Relaxed structures: AgCuIn4

A uniaxial stress strained AgCuIn4 along [001]. Positive strain is tensile. The atoms and the rest of the lattice relaxed, so that the only stress is the imposed one.

AgCuIn4 (I422), relaxed in r2SCAN (our DFT code):
{"group": "I422", "cell": {"a": 6.834, "c": 5.38}, "sites": [["Ag", "2a", 0, 0, 0], ["Cu", "2b", 0, 0, 0.5], ["In", "8j", 0.1581, 0.3419, 0.75]]}

AgCuIn4 (I422), relaxed in LDA (Quantum ESPRESSO) (doubtful):
{"group": "I422", "cell": {"a": 6.681, "c": 5.278}, "sites": [["Ag", "2a", 0, 0, 0], ["Cu", "2b", 0, 0, 0.5], ["In", "8j", 0.1577, 0.3423, 0.75]]}

AgCuIn4 (I422), relaxed in r2SCAN+D3(BJ) (our DFT code):
{"group": "I422", "cell": {"a": 6.791, "c": 5.327}, "sites": [["Ag", "2a", 0, 0, 0], ["Cu", "2b", 0, 0, 0.5], ["In", "8j", 0.1576, 0.3424, 0.75]]}

AgCuIn4 (I422), relaxed in vdW-DF-C09 (SIESTA):
{"group": "I422", "cell": {"a": 6.819, "c": 5.365}, "sites": [["Ag", "2a", 0, 0, 0], ["Cu", "2b", 0, 0, 0.5], ["In", "8j", 0.1574, 0.3426, 0.75]]}

AgCuIn4 (I422), +1% uniaxial strain along [001], relaxed in r2SCAN (our DFT code):
{"group": "I422", "cell": {"a": 6.809, "c": 5.435}, "sites": [["Ag", "2a", 0, 0, 0], ["Cu", "2b", 0, 0, 0.5], ["In", "8j", 0.1584, 0.3416, 0.75]]}

AgCuIn4 (I422), +1% uniaxial strain along [001], relaxed in PBEsol (our DFT code):
{"group": "I422", "cell": {"a": 6.748, "c": 5.4}, "sites": [["Ag", "2a", 0, 0, 0], ["Cu", "2b", 0, 0, 0.5], ["In", "8j", 0.1583, 0.3417, 0.75]]}

AgCuIn4 (I422), +1% uniaxial strain along [001], relaxed in r2SCAN+D3(BJ) (our DFT code):
{"group": "I422", "cell": {"a": 6.767, "c": 5.382}, "sites": [["Ag", "2a", 0, 0, 0], ["Cu", "2b", 0, 0, 0.5], ["In", "8j", 0.158, 0.342, 0.75]]}

AgCuIn4 (I422), +1% uniaxial strain along [001], relaxed in vdW-DF-C09 (SIESTA):
{"group": "I422", "cell": {"a": 6.794, "c": 5.419}, "sites": [["Ag", "2a", 0, 0, 0], ["Cu", "2b", 0, 0, 0.5], ["In", "8j", 0.1577, 0.3423, 0.75]]}

AgCuIn4 (I422), +2% uniaxial strain along [001], relaxed in r2SCAN (our DFT code):
{"group": "I422", "cell": {"a": 6.782, "c": 5.489}, "sites": [["Ag", "2a", 0, 0, 0], ["Cu", "2b", 0, 0, 0.5], ["In", "8j", 0.1586, 0.3414, 0.75]]}

AgCuIn4 (I422), +2% uniaxial strain along [001], relaxed in PBEsol (our DFT code):
{"group": "I422", "cell": {"a": 6.72, "c": 5.454}, "sites": [["Ag", "2a", 0, 0, 0], ["Cu", "2b", 0, 0, 0.5], ["In", "8j", 0.1586, 0.3414, 0.75]]}

AgCuIn4 (I422), +2% uniaxial strain along [001], relaxed in r2SCAN+D3(BJ) (our DFT code):
{"group": "I422", "cell": {"a": 6.741, "c": 5.435}, "sites": [["Ag", "2a", 0, 0, 0], ["Cu", "2b", 0, 0, 0.5], ["In", "8j", 0.1583, 0.3417, 0.75]]}

AgCuIn4 (I422), +2% uniaxial strain along [001], relaxed in vdW-DF-C09 (SIESTA):
{"group": "I422", "cell": {"a": 6.767, "c": 5.472}, "sites": [["Ag", "2a", 0, 0, 0], ["Cu", "2b", 0, 0, 0.5], ["In", "8j", 0.158, 0.342, 0.75]]}

AgCuIn4 (I422), +3% uniaxial strain along [001], relaxed in r2SCAN (our DFT code):
{"group": "I422", "cell": {"a": 6.756, "c": 5.542}, "sites": [["Ag", "2a", 0, 0, 0], ["Cu", "2b", 0, 0, 0.5], ["In", "8j", 0.159, 0.341, 0.75]]}

AgCuIn4 (I422), +3% uniaxial strain along [001], relaxed in PBEsol (our DFT code):
{"group": "I422", "cell": {"a": 6.695, "c": 5.507}, "sites": [["Ag", "2a", 0, 0, 0], ["Cu", "2b", 0, 0, 0.5], ["In", "8j", 0.1589, 0.3411, 0.75]]}

AgCuIn4 (I422), +3% uniaxial strain along [001], relaxed in LDA (Quantum ESPRESSO) (doubtful):
{"group": "I422", "cell": {"a": 6.597, "c": 5.437}, "sites": [["Ag", "2a", 0, 0, 0], ["Cu", "2b", 0, 0, 0.5], ["In", "8j", 0.1589, 0.3411, 0.75]]}

AgCuIn4 (I422), +3% uniaxial strain along [001], relaxed in r2SCAN+D3(BJ) (our DFT code):
{"group": "I422", "cell": {"a": 6.713, "c": 5.488}, "sites": [["Ag", "2a", 0, 0, 0], ["Cu", "2b", 0, 0, 0.5], ["In", "8j", 0.1586, 0.3414, 0.75]]}

AgCuIn4 (I422), +3% uniaxial strain along [001], relaxed in vdW-DF-C09 (SIESTA):
{"group": "I422", "cell": {"a": 6.743, "c": 5.526}, "sites": [["Ag", "2a", 0, 0, 0], ["Cu", "2b", 0, 0, 0.5], ["In", "8j", 0.1584, 0.3416, 0.75]]}

AgCuIn4 (I422), +3% uniaxial strain along [001], other dimensions held, relaxed in r2SCAN (our DFT code):
{"group": "I422", "cell": {"a": 6.834, "c": 5.542}, "sites": [["Ag", "2a", 0, 0, 0], ["Cu", "2b", 0, 0, 0.5], ["In", "8j", 0.159, 0.341, 0.75]]}

AgCuIn4 (I422), +3% uniaxial strain along [001], other dimensions held, relaxed in PBEsol (our DFT code):
{"group": "I422", "cell": {"a": 6.773, "c": 5.507}, "sites": [["Ag", "2a", 0, 0, 0], ["Cu", "2b", 0, 0, 0.5], ["In", "8j", 0.1589, 0.3411, 0.75]]}

AgCuIn4 (I422), +3% uniaxial strain along [001], other dimensions held, relaxed in r2SCAN+D3(BJ) (our DFT code):
{"group": "I422", "cell": {"a": 6.791, "c": 5.488}, "sites": [["Ag", "2a", 0, 0, 0], ["Cu", "2b", 0, 0, 0.5], ["In", "8j", 0.1586, 0.3414, 0.75]]}

AgCuIn4 (I422), +3% uniaxial strain along [001], other dimensions held, relaxed in vdW-DF-C09 (SIESTA):
{"group": "I422", "cell": {"a": 6.819, "c": 5.526}, "sites": [["Ag", "2a", 0, 0, 0], ["Cu", "2b", 0, 0, 0.5], ["In", "8j", 0.1583, 0.3417, 0.75]]}
